Relaxed structures: Ca3SnSe4

One point defect at a time was put into Ca3SnSe4: Sn-on-Se antisite (site 3 of 3); Ca-on-Sn antisite; F interstitial. The perfect cell has 32 atoms. Its lattice was held, and the atoms relaxed.

A neutral Sn-on-Se antisite (site 3 of 3) in Ca3SnSe4 (Pmmm), 32-atom cell, spin-polarized, relaxed in r2SCAN:
{"group": "Fmmm", "cell": {"a": 11.954, "b": 16.866, "c": 16.934}, "sites": [["Ca", "8d", 0.25, 0, 0.25], ["Ca", "8f", 0.25, 0.25, 0.25], ["Ca", "16m", 0, 0.1253, 0.3759], ["Ca", "16m", 0, 0.1283, 0.1329], ["Se", "4b", 0, 0, 0.5], ["Se", "8c", 0, 0.25, 0.25], ["Se", "8h", 0, 0.2482, 0], ["Se", "8i", 0, 0, 0.2535], ["Se", "32p", 0.2491, 0.1257, 0.3719], ["Sn", "4a", 0, 0, 0], ["Sn", "8e", 0.25, 0.25, 0], ["Sn", "8g", 0.25, 0, 0]]}

A neutral Sn-on-Se antisite (site 3 of 3) in Ca3SnSe4 (Pmmm), 32-atom cell, spin-polarized, relaxed in PBEsol:
{"group": "Fmmm", "cell": {"a": 11.827, "b": 16.671, "c": 16.751}, "sites": [["Ca", "8d", 0.25, 0, 0.25], ["Ca", "8f", 0.25, 0.25, 0.25], ["Ca", "16m", 0, 0.1254, 0.3758], ["Ca", "16m", 0, 0.1283, 0.1328], ["Se", "4b", 0, 0, 0.5], ["Se", "8c", 0, 0.25, 0.25], ["Se", "8h", 0, 0.2478, 0], ["Se", "8i", 0, 0, 0.2534], ["Se", "32p", 0.2491, 0.1257, 0.372], ["Sn", "4a", 0, 0, 0], ["Sn", "8e", 0.25, 0.25, 0], ["Sn", "8g", 0.2495, 0, 0.5]]}

A neutral Ca-on-Sn antisite in Ca3SnSe4 (Pmmm), 32-atom cell, relaxed in r2SCAN:
{"group": "Fmmm", "cell": {"a": 11.954, "b": 16.866, "c": 16.934}, "sites": [["Ca", "4a", 0, 0, 0], ["Ca", "8c", 0, 0.25, 0.25], ["Ca", "8i", 0, 0, 0.2496], ["Ca", "32p", 0.2499, 0.1249, 0.3746], ["Se", "8d", 0.25, 0, 0.25], ["Se", "8e", 0.25, 0.25, 0], ["Se", "8f", 0.25, 0.25, 0.25], ["Se", "8g", 0.2474, 0, 0], ["Se", "16m", 0, 0.1241, 0.1258], ["Se", "16m", 0, 0.1247, 0.3718], ["Sn", "4b", 0, 0, 0.5], ["Sn", "8h", 0, 0.2494, 0]]}

A neutral Ca-on-Sn antisite in Ca3SnSe4 (Pmmm), 32-atom cell, relaxed in PBEsol:
{"group": "Fmmm", "cell": {"a": 11.827, "b": 16.671, "c": 16.751}, "sites": [["Ca", "4a", 0, 0, 0], ["Ca", "8c", 0, 0.25, 0.25], ["Ca", "8i", 0, 0, 0.2495], ["Ca", "32p", 0.2499, 0.1249, 0.3746], ["Se", "8d", 0.25, 0, 0.25], ["Se", "8e", 0.25, 0.25, 0], ["Se", "8f", 0.25, 0.25, 0.25], ["Se", "8g", 0.2475, 0, 0], ["Se", "16m", 0, 0.1242, 0.1258], ["Se", "16m", 0, 0.1247, 0.372], ["Sn", "4b", 0, 0, 0.5], ["Sn", "8h", 0, 0.2496, 0]]}

A neutral F interstitial in Ca3SnSe4 (Pmmm), 32-atom cell, relaxed in r2SCAN:
{"group": "Fmm2", "cell": {"a": 16.866, "b": 16.934, "c": 11.954}, "sites": [["Ca", "8c", 0, 0.1122, 0.3651], ["Ca", "8c", 0, 0.1266, 0.8673], ["Ca", "8d", 0.1145, 0, 0.1364], ["Ca", "8d", 0.1291, 0, 0.6307], ["Ca", "16e", 0.2464, 0.1245, 0.8794], ["F", "4a", 0, 0, 0.2454], ["Se", "8c", 0, 0.1203, 0.6198], ["Se", "8c", 0, 0.1411, 0.1104], ["Se", "8d", 0.1214, 0, 0.8794], ["Se", "8d", 0.1379, 0, 0.3906], ["Se", "16e", 0.1244, 0.2467, 0.3694], ["Se", "16e", 0.2427, 0.1219, 0.1298], ["Sn", "16e", 0.1253, 0.2477, 0.6229]]}

A neutral F interstitial in Ca3SnSe4 (Pmmm), 32-atom cell, relaxed in PBEsol:
{"group": "Fmm2", "cell": {"a": 16.671, "b": 16.751, "c": 11.827}, "sites": [["Ca", "8c", 0, 0.1126, 0.365], ["Ca", "8c", 0, 0.1267, 0.8675], ["Ca", "8d", 0.1146, 0, 0.1358], ["Ca", "8d", 0.129, 0, 0.6309], ["Ca", "16e", 0.2461, 0.1246, 0.8795], ["F", "4a", 0, 0, 0.2462], ["Se", "8c", 0, 0.1202, 0.6192], ["Se", "8c", 0, 0.1405, 0.1101], ["Se", "8d", 0.1214, 0, 0.8796], ["Se", "8d", 0.1383, 0, 0.3907], ["Se", "16e", 0.1244, 0.2465, 0.3705], ["Se", "16e", 0.2432, 0.1221, 0.1299], ["Sn", "16e", 0.1257, 0.2466, 0.6219]]}
